Computed properties of LuPd5Ge2 (Immm)

This crystal was modelled from YPd5Ge2 (Immm) by replacing Y by Lu.

Method
VASP relaxed the cell in PBEsol, with PBE PAW potentials (Ge_d, Pd, Lu), a 500 eV cutoff, Gaussian smearing of 0.1 eV. A copy was also relaxed with the machine-learned potential PET-OMat-S.

Computing times, on virtual CPUs of a shared Intel Xeon server
Method | k-points | One run
PBEsol (VASP) | 12×12×12 | 2.1 min on 16 CPUs
PET-OMat-S | n/a | under 1 s on 1 CPU
One run is the wall time to compute the 8-atom cell from scratch, at fixed geometry with those k-points, plus any analysis of its bands, orbitals and charges, which differs between methods.

The density of states is a broadened average over interpolated bands, and can be 20% or more from the value at the Fermi level itself.

Structure
The crystal is orthorhombic, Immm (No. 71), with a = 3.698 Å, b = 7.174 Å, c = 9.909 Å. Its sites are Ge 4j (0, 1/2, 0.249); Lu 2a (0, 0, 0); Pd 2d (0, 1/2, 0), 8l (0, 0.202, 0.358).

Stability
At 0 K, PET-OMat-S finds no imaginary vibration in a supercell of 64 atoms.

Properties
Method | Formation energy (eV/atom) | Volume per atom (Å³) | Bulk modulus (GPa) | Density of states at E_F (states/eV per atom)
PBEsol | −0.650 | 16.43 | n/a | 0.42
PET-OMat-S | −0.632 | 17.20 | 133 | n/a

It has no band gap in PBEsol, and the states at the Fermi level are mainly Pd d.